Relaxed structures: Ga3AsSb2

In Ga3AsSb2, every As atom was replaced by N or P. Each began in the structure of Ga3AsSb2, and the atoms and the lattice relaxed within its symmetry.

Ga3NSb2 (Imm2), relaxed in PBE:
{"group": "Imm2", "cell": {"a": 3.984, "b": 12.078, "c": 5.625}, "sites": [["Ga", "2a", 0, 0, 0.9186], ["Ga", "4d", 0, 0.3673, 0.0473], ["N", "2b", 0, 0.5, 0.2492], ["Sb", "4d", 0, 0.1641, 0.2438]]}

Ga3PSb2 (Imm2), held on the lattice of Ga3AsSb2, relaxed in PBE:
{"group": "Imm2", "cell": {"a": 4.292, "b": 12.855, "c": 6.047}, "sites": [["Ga", "2a", 0, 0, 0.0311], ["Ga", "4d", 0, 0.3471, 0.9839], ["P", "2b", 0, 0.5, 0.7496], ["Sb", "4d", 0, 0.1654, 0.7508]]}
